Relaxed structures: Ta2W3Mo2

In Ta2W3Mo2, every Mo atom was replaced by Ti, Nb or Ru. Each began in the structure of Ta2W3Mo2, and the atoms and the lattice relaxed within its symmetry.

Ta2W3Mo2 (R-3m), relaxed in BEEF-vdW (VASP):
{"group": "R-3m", "cell": {"a": 4.538, "c": 19.533}, "sites": [["Mo", "6c", 0, 0, 0.2855], ["Ta", "6c", 0, 0, 0.4267], ["W", "3a", 0, 0, 0], ["W", "6c", 0, 0, 0.1446]]}

Ta2W3Mo2 (R-3m), relaxed in HISS (our DFT code):
{"group": "R-3m", "cell": {"a": 4.479, "c": 19.48}, "sites": [["Mo", "6c", 0, 0, 0.2853], ["Ta", "6c", 0, 0, 0.426], ["W", "3a", 0, 0, 0], ["W", "6c", 0, 0, 0.1456]]}

Ta2W3Ti2 (R-3m), relaxed in BEEF-vdW (VASP):
{"group": "R-3m", "cell": {"a": 4.579, "c": 19.377}, "sites": [["Ta", "6c", 0, 0, 0.4288], ["Ti", "6c", 0, 0, 0.2869], ["W", "3a", 0, 0, 0], ["W", "6c", 0, 0, 0.1414]]}

Ta2W3Nb2 (R-3m), relaxed in BEEF-vdW (VASP):
{"group": "R-3m", "cell": {"a": 4.598, "c": 19.729}, "sites": [["Nb", "6c", 0, 0, 0.2852], ["Ta", "6c", 0, 0, 0.4291], ["W", "3a", 0, 0, 0], ["W", "6c", 0, 0, 0.1433]]}

Ta2W3Nb2 (R-3m), relaxed in r2SCAN+SOC (our DFT code):
{"group": "R-3m", "cell": {"a": 4.57, "c": 19.633}, "sites": [["Nb", "6c", 0, 0, 0.2851], ["Ta", "6c", 0, 0, 0.4293], ["W", "3a", 0, 0, 0], ["W", "6c", 0, 0, 0.1433]]}

Ta2W3Ru2 (R-3m), relaxed in PBEsol (our DFT code):
{"group": "R-3m", "cell": {"a": 4.469, "c": 18.934}, "sites": [["Ru", "6c", 0, 0, 0.2885], ["Ta", "6c", 0, 0, 0.4271], ["W", "3a", 0, 0, 0], ["W", "6c", 0, 0, 0.1408]]}

Ta2W3Ru2 (R-3m), relaxed in BEEF-vdW (VASP):
{"group": "R-3m", "cell": {"a": 4.523, "c": 19.157}, "sites": [["Ru", "6c", 0, 0, 0.2885], ["Ta", "6c", 0, 0, 0.4272], ["W", "3a", 0, 0, 0], ["W", "6c", 0, 0, 0.1409]]}

Ta2W3Ru2 (R-3m), relaxed in LDA (GPAW):
{"group": "R-3m", "cell": {"a": 4.436, "c": 18.788}, "sites": [["Ru", "6c", 0, 0, 0.2885], ["Ta", "6c", 0, 0, 0.4272], ["W", "3a", 0, 0, 0], ["W", "6c", 0, 0, 0.1407]]}

Ta2W3Ru2 (R-3m), relaxed in r2SCAN+SOC (our DFT code):
{"group": "R-3m", "cell": {"a": 4.49, "c": 19.041}, "sites": [["Ru", "6c", 0, 0, 0.2888], ["Ta", "6c", 0, 0, 0.4271], ["W", "3a", 0, 0, 0], ["W", "6c", 0, 0, 0.1408]]}

Ta2W3Ru2 (R-3m), relaxed in HISS (our DFT code):
{"group": "R-3m", "cell": {"a": 4.464, "c": 19.02}, "sites": [["Ru", "6c", 0, 0, 0.2896], ["Ta", "6c", 0, 0, 0.4272], ["W", "3a", 0, 0, 0], ["W", "6c", 0, 0, 0.14]]}

Ta2W3Ru2 (R-3m), relaxed in HSE06 (our DFT code):
{"group": "R-3m", "cell": {"a": 4.476, "c": 19.047}, "sites": [["Ru", "6c", 0, 0, 0.2895], ["Ta", "6c", 0, 0, 0.4272], ["W", "3a", 0, 0, 0], ["W", "6c", 0, 0, 0.1401]]}

Ta2W3Ti2 (R-3m), held on the lattice of Ta2W3Mo2, relaxed in BEEF-vdW (VASP):
{"group": "R-3m", "cell": {"a": 4.537, "c": 19.533}, "sites": [["Ta", "6c", 0, 0, 0.4285], ["Ti", "6c", 0, 0, 0.2869], ["W", "3a", 0, 0, 0], ["W", "6c", 0, 0, 0.1416]]}

Ta2W3Ti2 (R-3m), held on the lattice of Ta2W3Mo2, relaxed in r2SCAN+SOC (our DFT code):
{"group": "R-3m", "cell": {"a": 4.508, "c": 19.445}, "sites": [["Ta", "6c", 0, 0, 0.4288], ["Ti", "6c", 0, 0, 0.2873], ["W", "3a", 0, 0, 0], ["W", "6c", 0, 0, 0.1416]]}

Ta2W3Ti2 (R-3m), held on the lattice of Ta2W3Mo2, relaxed in HSE06 (our DFT code):
{"group": "R-3m", "cell": {"a": 4.492, "c": 19.467}, "sites": [["Ta", "6c", 0, 0, 0.4288], ["Ti", "6c", 0, 0, 0.288], ["W", "3a", 0, 0, 0], ["W", "6c", 0, 0, 0.1412]]}
